Relaxed structures: Ca2La4CoNi3

Biaxial strain was applied to Ca2La4CoNi3 in the (001) plane. Positive strain is tensile. Indices refer to the conventional cell of the ordered crystal (Cm). The atoms and the rest of the lattice relaxed, so that the only stress is the imposed one.

Ca2La4CoNi3 (Cm), relaxed in AM05 (VASP):
{"group": "Cm", "cell": {"a": 8.095, "b": 7.628, "c": 8.467, "beta": 103.82}, "sites": [["Ca", "2a", 0.0006, 0, 0.0004], ["Ca", "2a", 0.0008, 0.5, 0.0056], ["Co", "2a", 0.0998, 0.5, 0.3977], ["La", "4b", 0.1702, 0.251, 0.6801], ["La", "4b", 0.3295, 0.2501, 0.319], ["Ni", "2a", 0.1008, 0, 0.4036], ["Ni", "2a", 0.3982, 0.5, 0.5976], ["Ni", "2a", 0.4005, 0, 0.5969]]}

Ca2La4CoNi3 (Cm), relaxed in r2SCAN+SOC (our DFT code):
{"group": "Cm", "cell": {"a": 8.121, "b": 7.753, "c": 8.67, "beta": 103.5}, "sites": [["Ca", "2a", 0.0016, 0.5, 0.006], ["Ca", "2a", 0.4999, 0.5, 0.001], ["Co", "2a", 0.1018, 0.5, 0.4045], ["La", "4b", 0.1704, 0.249, 0.6809], ["La", "4b", 0.3293, 0.2498, 0.3186], ["Ni", "2a", 0.1004, 0, 0.4031], ["Ni", "2a", 0.3951, 0.5, 0.5935], ["Ni", "2a", 0.4017, 0, 0.593]]}

Ca2La4CoNi3 (Cm), relaxed in HSE06 (our DFT code):
{"group": "Cm", "cell": {"a": 8.243, "b": 7.673, "c": 8.674, "beta": 103.68}, "sites": [["Ca", "2a", 0.0006, 0.5, 0.0071], ["Ca", "2a", 0.0011, 0, 0.9998], ["Co", "2a", 0.0982, 0.5, 0.3915], ["La", "4b", 0.1696, 0.2527, 0.6772], ["La", "4b", 0.3296, 0.2509, 0.3212], ["Ni", "2a", 0.1011, 0, 0.4037], ["Ni", "2a", 0.3998, 0.5, 0.602], ["Ni", "2a", 0.4009, 0, 0.5991]]}

Ca2La4CoNi3 (Cm), relaxed in HSE12s (our DFT code):
{"group": "Cm", "cell": {"a": 8.311, "b": 7.663, "c": 8.695, "beta": 103.82}, "sites": [["Ca", "2a", 0.0003, 0.5, 0.0065], ["Ca", "2a", 0.0012, 0, 0.9988], ["Co", "2a", 0.0969, 0.5, 0.3877], ["La", "4b", 0.169, 0.254, 0.6751], ["La", "4b", 0.3301, 0.2506, 0.3221], ["Ni", "2a", 0.1018, 0, 0.4065], ["Ni", "2a", 0.3988, 0.5, 0.6041], ["Ni", "2a", 0.4028, 0, 0.6021]]}

Ca2La4CoNi3 (Cm), -2% biaxial strain in the (001) plane, relaxed in r2SCAN (our DFT code):
{"group": "Cm", "cell": {"a": 7.962, "b": 7.595, "c": 8.887, "beta": 102.9}, "sites": [["Ca", "2a", 0.0001, 0, 0.002], ["Ca", "2a", 0.0022, 0.5, 0.0088], ["Co", "2a", 0.1013, 0.5, 0.4012], ["La", "4b", 0.1708, 0.249, 0.6822], ["La", "4b", 0.3292, 0.2501, 0.319], ["Ni", "2a", 0.1012, 0, 0.4068], ["Ni", "2a", 0.3931, 0.5, 0.5908], ["Ni", "2a", 0.402, 0, 0.5879]]}

Ca2La4CoNi3 (Cm), -2% biaxial strain in the (001) plane, relaxed in PBEsol (our DFT code):
{"group": "Cm", "cell": {"a": 7.937, "b": 7.467, "c": 8.566, "beta": 103.37}, "sites": [["Ca", "2a", 0.0005, 0, 0.0008], ["Ca", "2a", 0.0012, 0.5, 0.0061], ["Co", "2a", 0.0985, 0.5, 0.3924], ["La", "4b", 0.1705, 0.2509, 0.6817], ["La", "4b", 0.3294, 0.25, 0.3183], ["Ni", "2a", 0.1003, 0, 0.4018], ["Ni", "2a", 0.3981, 0.5, 0.5997], ["Ni", "2a", 0.4017, 0, 0.5993]]}

Ca2La4CoNi3 (Cm), -2% biaxial strain in the (001) plane, relaxed in r2SCAN+SOC (our DFT code):
{"group": "Cm", "cell": {"a": 7.955, "b": 7.599, "c": 8.887, "beta": 102.88}, "sites": [["Ca", "2a", 0.0001, 0, 0.002], ["Ca", "2a", 0.0022, 0.5, 0.0086], ["Co", "2a", 0.1015, 0.5, 0.4021], ["La", "4b", 0.1708, 0.2488, 0.6823], ["La", "4b", 0.3292, 0.2501, 0.3189], ["Ni", "2a", 0.1012, 0, 0.4065], ["Ni", "2a", 0.393, 0.5, 0.5905], ["Ni", "2a", 0.402, 0, 0.5879]]}

Ca2La4CoNi3 (Cm), -2% biaxial strain in the (001) plane, relaxed in HSE06 (our DFT code):
{"group": "Cm", "cell": {"a": 8.078, "b": 7.521, "c": 8.863, "beta": 103.14}, "sites": [["Ca", "2a", 0.0004, 0, 0.9999], ["Ca", "2a", 0.0014, 0.5, 0.0087], ["Co", "2a", 0.099, 0.5, 0.3912], ["La", "4b", 0.1698, 0.2519, 0.6783], ["La", "4b", 0.3296, 0.2504, 0.3213], ["Ni", "2a", 0.1011, 0, 0.4062], ["Ni", "2a", 0.3978, 0.5, 0.5993], ["Ni", "2a", 0.4015, 0, 0.5955]]}

Ca2La4CoNi3 (Cm), -2% biaxial strain in the (001) plane, relaxed in HSE12s (our DFT code):
{"group": "Cm", "cell": {"a": 8.143, "b": 7.512, "c": 8.861, "beta": 103.27}, "sites": [["Ca", "2a", 0.0005, 0, 0.9979], ["Ca", "2a", 0.0009, 0.5, 0.007], ["Co", "2a", 0.0973, 0.5, 0.3877], ["La", "4b", 0.169, 0.253, 0.6755], ["La", "4b", 0.3301, 0.2504, 0.3221], ["Ni", "2a", 0.1018, 0, 0.4075], ["Ni", "2a", 0.398, 0.5, 0.6038], ["Ni", "2a", 0.4033, 0, 0.6011]]}

Ca2La4CoNi3 (Cm), -1% biaxial strain in the (001) plane, relaxed in r2SCAN (our DFT code):
{"group": "Cm", "cell": {"a": 8.043, "b": 7.672, "c": 8.768, "beta": 103.21}, "sites": [["Ca", "2a", 0.0001, 0, 0.0013], ["Ca", "2a", 0.0018, 0.5, 0.0071], ["Co", "2a", 0.1014, 0.5, 0.4022], ["La", "4b", 0.1705, 0.2493, 0.6811], ["La", "4b", 0.3293, 0.25, 0.319], ["Ni", "2a", 0.1008, 0, 0.4045], ["Ni", "2a", 0.3948, 0.5, 0.5931], ["Ni", "2a", 0.4017, 0, 0.5914]]}

Ca2La4CoNi3 (Cm), -1% biaxial strain in the (001) plane, relaxed in PBEsol (our DFT code):
{"group": "Cm", "cell": {"a": 8.018, "b": 7.543, "c": 8.48, "beta": 103.66}, "sites": [["Ca", "2a", 0.0006, 0, 0.0005], ["Ca", "2a", 0.0009, 0.5, 0.0056], ["Co", "2a", 0.0988, 0.5, 0.3937], ["La", "4b", 0.1703, 0.2511, 0.6811], ["La", "4b", 0.3294, 0.25, 0.3183], ["Ni", "2a", 0.1001, 0, 0.401], ["Ni", "2a", 0.3988, 0.5, 0.6005], ["Ni", "2a", 0.4013, 0, 0.6002]]}

Ca2La4CoNi3 (Cm), -1% biaxial strain in the (001) plane, relaxed in r2SCAN+SOC (our DFT code):
{"group": "Cm", "cell": {"a": 8.036, "b": 7.676, "c": 8.767, "beta": 103.21}, "sites": [["Ca", "2a", 0, 0, 0.0014], ["Ca", "2a", 0.0018, 0.5, 0.0069], ["Co", "2a", 0.1016, 0.5, 0.4032], ["La", "4b", 0.1705, 0.249, 0.6813], ["La", "4b", 0.3293, 0.2499, 0.3188], ["Ni", "2a", 0.1006, 0, 0.4042], ["Ni", "2a", 0.3945, 0.5, 0.5927], ["Ni", "2a", 0.4018, 0, 0.5915]]}

Ca2La4CoNi3 (Cm), -1% biaxial strain in the (001) plane, relaxed in HSE06 (our DFT code):
{"group": "Cm", "cell": {"a": 8.16, "b": 7.598, "c": 8.764, "beta": 103.44}, "sites": [["Ca", "2a", 0.0007, 0, 0.9997], ["Ca", "2a", 0.0011, 0.5, 0.0079], ["Co", "2a", 0.0985, 0.5, 0.3907], ["La", "4b", 0.1696, 0.2523, 0.6775], ["La", "4b", 0.3297, 0.2505, 0.3214], ["Ni", "2a", 0.101, 0, 0.4049], ["Ni", "2a", 0.3989, 0.5, 0.6012], ["Ni", "2a", 0.4013, 0, 0.5981]]}

Ca2La4CoNi3 (Cm), -1% biaxial strain in the (001) plane, relaxed in HSE12s (our DFT code):
{"group": "Cm", "cell": {"a": 8.226, "b": 7.589, "c": 8.774, "beta": 103.52}, "sites": [["Ca", "2a", 0.0005, 0.5, 0.0067], ["Ca", "2a", 0.0009, 0, 0.9981], ["Co", "2a", 0.097, 0.5, 0.3875], ["La", "4b", 0.1691, 0.2536, 0.6752], ["La", "4b", 0.3299, 0.2507, 0.3221], ["Ni", "2a", 0.1018, 0, 0.4069], ["Ni", "2a", 0.3988, 0.5, 0.6047], ["Ni", "2a", 0.4031, 0, 0.6016]]}

Ca2La4CoNi3 (Cm), +1% biaxial strain in the (001) plane, relaxed in r2SCAN (our DFT code):
{"group": "Cm", "cell": {"a": 8.206, "b": 7.827, "c": 8.58, "beta": 103.79}, "sites": [["Ca", "2a", 0.0015, 0.5, 0.0056], ["Ca", "2a", 0.4999, 0.5, 0.0005], ["Co", "2a", 0.102, 0.5, 0.4054], ["La", "4b", 0.1703, 0.2491, 0.6805], ["La", "4b", 0.3293, 0.2498, 0.3186], ["Ni", "2a", 0.1004, 0, 0.4029], ["Ni", "2a", 0.3955, 0.5, 0.594], ["Ni", "2a", 0.4015, 0, 0.5935]]}

Ca2La4CoNi3 (Cm), +1% biaxial strain in the (001) plane, relaxed in PBEsol (our DFT code):
{"group": "Cm", "cell": {"a": 8.18, "b": 7.695, "c": 8.31, "beta": 104.24}, "sites": [["Ca", "2a", 0.0004, 0.5, 0.0048], ["Ca", "2a", 0.0007, 0, 0], ["Co", "2a", 0.0993, 0.5, 0.3965], ["La", "4b", 0.1703, 0.2513, 0.6804], ["La", "4b", 0.3292, 0.2502, 0.318], ["Ni", "2a", 0.1002, 0, 0.4008], ["Ni", "2a", 0.3997, 0.5, 0.6008], ["Ni", "2a", 0.4006, 0, 0.6003]]}

Ca2La4CoNi3 (Cm), +1% biaxial strain in the (001) plane, relaxed in r2SCAN+SOC (our DFT code):
{"group": "Cm", "cell": {"a": 8.198, "b": 7.832, "c": 8.583, "beta": 103.78}, "sites": [["Ca", "2a", 0.0015, 0.5, 0.0053], ["Ca", "2a", 0.4998, 0.5, 0.0007], ["Co", "2a", 0.1023, 0.5, 0.4063], ["La", "4b", 0.1704, 0.2488, 0.6807], ["La", "4b", 0.3292, 0.2498, 0.3183], ["Ni", "2a", 0.1003, 0, 0.4024], ["Ni", "2a", 0.3953, 0.5, 0.5936], ["Ni", "2a", 0.4017, 0, 0.5937]]}

Ca2La4CoNi3 (Cm), +1% biaxial strain in the (001) plane, relaxed in HSE06 (our DFT code):
{"group": "Cm", "cell": {"a": 8.325, "b": 7.751, "c": 8.593, "beta": 103.93}, "sites": [["Ca", "2a", 0.0004, 0.5, 0.0068], ["Ca", "2a", 0.0012, 0, 0.9998], ["Co", "2a", 0.0984, 0.5, 0.3923], ["La", "4b", 0.1696, 0.253, 0.6771], ["La", "4b", 0.3296, 0.2509, 0.321], ["Ni", "2a", 0.1011, 0, 0.4036], ["Ni", "2a", 0.4002, 0.5, 0.6021], ["Ni", "2a", 0.4004, 0, 0.5991]]}

Ca2La4CoNi3 (Cm), +1% biaxial strain in the (001) plane, relaxed in HSE12s (our DFT code):
{"group": "Cm", "cell": {"a": 8.393, "b": 7.742, "c": 8.614, "beta": 104.06}, "sites": [["Ca", "2a", 0.0001, 0.5, 0.0061], ["Ca", "2a", 0.0015, 0, 0.999], ["Co", "2a", 0.097, 0.5, 0.388], ["La", "4b", 0.169, 0.2544, 0.6751], ["La", "4b", 0.33, 0.2507, 0.322], ["Ni", "2a", 0.102, 0, 0.4071], ["Ni", "2a", 0.3989, 0.5, 0.6039], ["Ni", "2a", 0.4025, 0, 0.6018]]}

Ca2La4CoNi3 (Cm), +2% biaxial strain in the (001) plane, relaxed in r2SCAN (our DFT code):
{"group": "Cm", "cell": {"a": 8.287, "b": 7.905, "c": 8.489, "beta": 104.09}, "sites": [["Ca", "2a", 0.0014, 0.5, 0.005], ["Ca", "2a", 0.4997, 0.5, 0.0002], ["Co", "2a", 0.1025, 0.5, 0.4075], ["La", "4b", 0.1703, 0.2488, 0.6804], ["La", "4b", 0.3292, 0.2498, 0.3183], ["Ni", "2a", 0.1004, 0, 0.4027], ["Ni", "2a", 0.3955, 0.5, 0.5937], ["Ni", "2a", 0.4015, 0, 0.5936]]}

Ca2La4CoNi3 (Cm), +2% biaxial strain in the (001) plane, relaxed in PBEsol (our DFT code):
{"group": "Cm", "cell": {"a": 8.261, "b": 7.771, "c": 8.218, "beta": 104.56}, "sites": [["Ca", "2a", 0.0002, 0.5, 0.0045], ["Ca", "2a", 0.0008, 0, 0.9997], ["Co", "2a", 0.0997, 0.5, 0.3983], ["La", "4b", 0.1703, 0.2514, 0.6802], ["La", "4b", 0.3291, 0.2504, 0.3178], ["Ni", "2a", 0.1004, 0, 0.4012], ["Ni", "2a", 0.4001, 0.5, 0.6005], ["Ni", "2a", 0.4001, 0, 0.5998]]}

Ca2La4CoNi3 (Cm), +2% biaxial strain in the (001) plane, relaxed in AM05 (VASP):
{"group": "Cm", "cell": {"a": 8.254, "b": 7.782, "c": 8.284, "beta": 104.43}, "sites": [["Ca", "2a", 0.0003, 0.5, 0.0047], ["Ca", "2a", 0.0008, 0, 0.9998], ["Co", "2a", 0.1003, 0.5, 0.4008], ["La", "4b", 0.1702, 0.2512, 0.6796], ["La", "4b", 0.3292, 0.2505, 0.3186], ["Ni", "2a", 0.1009, 0, 0.4033], ["Ni", "2a", 0.3992, 0.5, 0.5979], ["Ni", "2a", 0.3997, 0, 0.597]]}

Ca2La4CoNi3 (Cm), +2% biaxial strain in the (001) plane, relaxed in r2SCAN+SOC (our DFT code):
{"group": "Cm", "cell": {"a": 8.279, "b": 7.909, "c": 8.492, "beta": 104.08}, "sites": [["Ca", "2a", 0.0014, 0.5, 0.0047], ["Ca", "2a", 0.4996, 0.5, 0.0003], ["Co", "2a", 0.1028, 0.5, 0.4082], ["La", "4b", 0.1703, 0.2485, 0.6806], ["La", "4b", 0.3292, 0.2497, 0.318], ["Ni", "2a", 0.1003, 0, 0.4022], ["Ni", "2a", 0.3953, 0.5, 0.5934], ["Ni", "2a", 0.4017, 0, 0.5939]]}

Ca2La4CoNi3 (Cm), +2% biaxial strain in the (001) plane, relaxed in HSE06 (our DFT code):
{"group": "Cm", "cell": {"a": 8.408, "b": 7.828, "c": 8.502, "beta": 104.18}, "sites": [["Ca", "2a", 0.0001, 0.5, 0.0066], ["Ca", "2a", 0.0015, 0, 0.9997], ["Co", "2a", 0.0986, 0.5, 0.3932], ["La", "4b", 0.1695, 0.2533, 0.6771], ["La", "4b", 0.3295, 0.2512, 0.3208], ["Ni", "2a", 0.1014, 0, 0.4042], ["Ni", "2a", 0.4, 0, 0.5986], ["Ni", "2a", 0.4004, 0.5, 0.602]]}

Ca2La4CoNi3 (Cm), +2% biaxial strain in the (001) plane, relaxed in HSE12s (our DFT code):
{"group": "Cm", "cell": {"a": 8.476, "b": 7.819, "c": 8.519, "beta": 104.33}, "sites": [["Ca", "2a", 0.0018, 0, 0.9992], ["Ca", "2a", 0.4998, 0, 0.0057], ["Co", "2a", 0.0971, 0.5, 0.3883], ["La", "4b", 0.169, 0.2548, 0.6751], ["La", "4b", 0.3301, 0.2508, 0.3219], ["Ni", "2a", 0.1023, 0, 0.4079], ["Ni", "2a", 0.399, 0.5, 0.6035], ["Ni", "2a", 0.402, 0, 0.6013]]}

Ca2La4CoNi3 (Cm), +2% biaxial strain in the (001) plane, other dimensions held, relaxed in r2SCAN (our DFT code):
{"group": "Cm", "cell": {"a": 8.287, "b": 7.905, "c": 8.68, "beta": 103.76}, "sites": [["Ca", "2a", 0.0017, 0.5, 0.0058], ["Ca", "2a", 0.4997, 0.5, 0.0008], ["Co", "2a", 0.1038, 0.5, 0.4117], ["La", "4b", 0.1699, 0.2483, 0.6788], ["La", "4b", 0.3296, 0.2499, 0.3201], ["Ni", "2a", 0.101, 0, 0.4055], ["Ni", "2a", 0.3938, 0.5, 0.5898], ["Ni", "2a", 0.4011, 0, 0.5886]]}

Ca2La4CoNi3 (Cm), +2% biaxial strain in the (001) plane, other dimensions held, relaxed in PBEsol (our DFT code):
{"group": "Cm", "cell": {"a": 8.261, "b": 7.771, "c": 8.406, "beta": 104.21}, "sites": [["Ca", "2a", 0.0006, 0, 0.9999], ["Ca", "2a", 0.0006, 0.5, 0.0054], ["Co", "2a", 0.1004, 0.5, 0.4005], ["La", "4b", 0.1698, 0.251, 0.6784], ["La", "4b", 0.3296, 0.2502, 0.3199], ["Ni", "2a", 0.1009, 0, 0.4035], ["Ni", "2a", 0.3987, 0.5, 0.5976], ["Ni", "2a", 0.3999, 0, 0.5965]]}

Ca2La4CoNi3 (Cm), +2% biaxial strain in the (001) plane, other dimensions held, relaxed in r2SCAN+SOC (our DFT code):
{"group": "Cm", "cell": {"a": 8.279, "b": 7.909, "c": 8.68, "beta": 103.75}, "sites": [["Ca", "2a", 0.0016, 0.5, 0.005], ["Ca", "2a", 0.4997, 0.5, 0.0011], ["Co", "2a", 0.104, 0.5, 0.4127], ["La", "4b", 0.1699, 0.248, 0.6789], ["La", "4b", 0.3296, 0.2496, 0.3199], ["Ni", "2a", 0.1008, 0, 0.4047], ["Ni", "2a", 0.3936, 0.5, 0.5894], ["Ni", "2a", 0.4014, 0, 0.5895]]}

Ca2La4CoNi3 (Cm), +2% biaxial strain in the (001) plane, other dimensions held, relaxed in HSE06 (our DFT code):
{"group": "Cm", "cell": {"a": 8.408, "b": 7.828, "c": 8.684, "beta": 103.95}, "sites": [["Ca", "2a", 0.0005, 0.5, 0.0077], ["Ca", "2a", 0.0012, 0, 0.9994], ["Co", "2a", 0.0993, 0.5, 0.3954], ["La", "4b", 0.1692, 0.2532, 0.6751], ["La", "4b", 0.3298, 0.2513, 0.3229], ["Ni", "2a", 0.1019, 0, 0.4069], ["Ni", "2a", 0.3995, 0, 0.5948], ["Ni", "2a", 0.3997, 0.5, 0.5999]]}

Ca2La4CoNi3 (Cm), +2% biaxial strain in the (001) plane, other dimensions held, relaxed in HSE12s (our DFT code):
{"group": "Cm", "cell": {"a": 8.476, "b": 7.819, "c": 8.705, "beta": 104.06}, "sites": [["Ca", "2a", 0.0003, 0.5, 0.007], ["Ca", "2a", 0.0013, 0, 0.9982], ["Co", "2a", 0.0974, 0.5, 0.39], ["La", "4b", 0.1686, 0.2547, 0.673], ["La", "4b", 0.3304, 0.2509, 0.3239], ["Ni", "2a", 0.1031, 0, 0.4117], ["Ni", "2a", 0.3978, 0.5, 0.6014], ["Ni", "2a", 0.4021, 0, 0.598]]}
